Relaxed structures: SnGe7

A uniaxial stress strained SnGe7 along [100]. Positive strain is tensile. Indices refer to the conventional cell of the ordered crystal (Amm2). On the cubic axes of the simpler crystal in which Ge and Sn aren't told apart, [100] is of the type <110>. The atoms and the rest of the lattice relaxed, so that the only stress is the imposed one.

SnGe7 (Amm2), -2% uniaxial strain along [100], relaxed in PBEsol (GPAW):
{"group": "Amm2", "cell": {"a": 4.017, "b": 8.22, "c": 11.698}, "sites": [["Ge", "2a", 0, 0, 0.3643], ["Ge", "2a", 0, 0, 0.8751], ["Ge", "2b", 0.5, 0, 0.0014], ["Ge", "4d", 0, 0.2499, 0.7507], ["Ge", "4e", 0.5, 0.2413, 0.1283], ["Sn", "2b", 0.5, 0, 0.5012]]}

SnGe7 (Amm2), -1% uniaxial strain along [100], relaxed in PBEsol (GPAW):
{"group": "Amm2", "cell": {"a": 4.058, "b": 8.207, "c": 11.653}, "sites": [["Ge", "2a", 0, 0, 0.365], ["Ge", "2a", 0, 0, 0.8754], ["Ge", "2b", 0.5, 0, 0.001], ["Ge", "4d", 0, 0.2499, 0.7503], ["Ge", "4e", 0.5, 0.2414, 0.1288], ["Sn", "2b", 0.5, 0, 0.5005]]}

SnGe7 (Amm2), +1% uniaxial strain along [100], relaxed in PBEsol (GPAW):
{"group": "Amm2", "cell": {"a": 4.14, "b": 8.188, "c": 11.565}, "sites": [["Ge", "2a", 0, 0, 0.3662], ["Ge", "2a", 0, 0, 0.8761], ["Ge", "2b", 0.5, 0, 0.0001], ["Ge", "4d", 0, 0.2499, 0.7494], ["Ge", "4e", 0.5, 0.2414, 0.1296], ["Sn", "2b", 0.5, 0, 0.4994]]}

SnGe7 (Amm2), +2% uniaxial strain along [100], relaxed in PBEsol (GPAW):
{"group": "Amm2", "cell": {"a": 4.181, "b": 8.184, "c": 11.518}, "sites": [["Ge", "2a", 0, 0, 0.3667], ["Ge", "2a", 0, 0, 0.8764], ["Ge", "2b", 0.5, 0, 0.9998], ["Ge", "4d", 0, 0.2499, 0.7491], ["Ge", "4e", 0.5, 0.2413, 0.13], ["Sn", "2b", 0.5, 0, 0.4989]]}

SnGe7 (Amm2), +2% uniaxial strain along [100], other dimensions held, relaxed in PBEsol (GPAW):
{"group": "Amm2", "cell": {"a": 4.181, "b": 8.196, "c": 11.609}, "sites": [["Ge", "2a", 0, 0, 0.3667], ["Ge", "2a", 0, 0, 0.8764], ["Ge", "2b", 0.5, 0, 0.9999], ["Ge", "4d", 0, 0.25, 0.2491], ["Ge", "4e", 0.5, 0.2414, 0.1299], ["Sn", "2b", 0.5, 0, 0.499]]}
